Magnetic moments of Lu2Mn21C6 (Fm-3m)

The starting structure is that of Hf2Co21B6 (Fm-3m), with Co replaced by Mn, Hf replaced by Lu, and B replaced by C.

VASP relaxed the atoms and the lattice in PBE, with PBE PAW potentials (C, Mn_pv, Lu_3), a 520 eV cutoff, Gaussian smearing of 0.1 eV and 4×4×4 k-points along the computed cell's own vectors. The spins are collinear and spin–orbit coupling is left out, so no moment has an orbital part. An atom's moment is the part within a sphere round it, so the atoms' moments needn't add up to the cell's. In a test, such moments on V to Ni lay typically 0.2 to 0.4 μB from measured ordered moments.

Computing times, on virtual CPUs of a shared Intel Xeon server
Method | k-points | Work | Runs | Total CPU time
PBE (VASP) | 4×4×4 | 1 cell of 29 atoms, relaxed | 3 | 5.4 h
A total includes any relaxation, mostly from another method's geometry, and further runs for band edges, spin states, other properties or references, whose cells and meshes can differ.

The PBE formation energy is against the pure elements, each relaxed by the same method, and has no fitted corrections. In a test on known compounds, such values lay typically 0.05 eV per atom from measured enthalpies, and over 0.18 in one case of ten. It doesn't show whether the crystal is stable against other compounds.

The crystal is cubic (Fm-3m). Its 29-atom cell in fractional coordinates:
a, b, c = 7.513, 7.513, 7.513 Å; α, β, γ = 60°, 60°, 60°
C 0.7272 0.7272 0.2728
C 0.2728 0.7272 0.2728
C 0.7272 0.2728 0.2728
C 0.2728 0.2728 0.7272
C 0.7272 0.2728 0.7272
C 0.2728 0.7272 0.7272
Mn 0 0 0
Mn 0.6112 0.6112 0.1663
Mn 0.6112 0.1663 0.6112
Mn 0.1663 0.6112 0.6112
Mn 0.6112 0.6112 0.6112
Mn 0.3888 0.3888 0.8337
Mn 0.3888 0.8337 0.3888
Mn 0.8337 0.3888 0.3888
Mn 0.3888 0.3888 0.3888
Mn 0 0 0.3322
Mn 0.6678 0 0.3322
Mn 0 0.6678 0.3322
Mn 0.6678 0.3322 0
Mn 0 0.3322 0
Mn 0 0.3322 0.6678
Mn 0.3322 0.6678 0
Mn 0.3322 0 0.6678
Mn 0.3322 0 0
Mn 0 0 0.6678
Mn 0 0.6678 0
Mn 0.6678 0 0
Lu 0.75 0.75 0.75
Lu 0.25 0.25 0.25

Spin moments in μB, in the same order of atoms:
PBE: −0.10 −0.10 −0.10 −0.10 −0.10 −0.10 −1.95 1.42 1.42 1.42 1.42 1.42 1.42 1.42 1.42 0.85 0.85 0.85 0.85 0.85 0.85 0.85 0.85 0.85 0.85 0.85 0.85 −0.04 −0.04

Property | Method and value
Net spin moment of the 29-atom cell | PBE gives 18.98 μB
Formation energy | PBE gives −0.017 eV/atom
Volume | PBE gives 10.34 Å³ per atom

In PBE the state given has antiparallel spins that don't cancel, and no gap or one of under 0.1 eV. Its spins started with sizes of 4 μB on Mn. The crystal was relaxed from a start with parallel spins. No other order was tried, so the true one is left open. The relaxation kept the symmetry of the atoms and their starting spins. Any distortions of under 0.02 Å were then averaged out.